Relaxed structures: IrSi

Films of IrSi were cut with (001) or (100) faces. Each has the bulk's composition, and bare surfaces. The in-plane lattice was held at the bulk's, and all atoms relaxed.

The (001) surface of IrSi (Pnma), 12.5 Å film, relaxed in PBEsol (Quantum ESPRESSO):
16
Lattice="5.5307 0 0 0 3.2324 0 0 0 24.7334" pbc="T T F"
Si 4.346 2.424 6.69
Ir 2.766 0.808 7.479
Ir 0.045 0.808 7.938
Si 1.723 2.424 8.872
Si 3.8 0.808 9.626
Ir 5.499 2.424 10.526
Ir 2.745 2.424 11.082
Si 1.02 0.808 11.962
Si 4.51 2.424 12.771
Ir 2.785 0.808 13.651
Ir 0.032 0.808 14.208
Si 1.731 2.424 15.108
Si 3.808 0.808 15.861
Ir 5.486 2.424 16.795
Ir 2.765 2.424 17.254
Si 1.185 0.808 18.044

The (100) surface of IrSi (Pnma), 11.1 Å film, relaxed in PBEsol (Quantum ESPRESSO):
16
Lattice="3.2324 0 0 0 6.2602 0 0 0 23.3137" pbc="T T F"
Si 2.424 5.854 6.669
Ir 2.424 1.808 7.515
Ir 0.808 4.348 7.532
Si 0.808 0.414 8.499
Si 2.424 3.541 9.255
Ir 2.424 1.298 10.28
Ir 0.808 5.02 10.278
Si 0.808 2.756 11.274
Si 2.424 5.886 12.04
Ir 2.424 1.89 13.036
Ir 0.808 4.428 13.033
Si 0.808 0.411 14.059
Si 2.424 3.544 14.814
Ir 2.424 1.218 15.782
Ir 0.808 4.938 15.798
Si 0.808 2.724 16.645
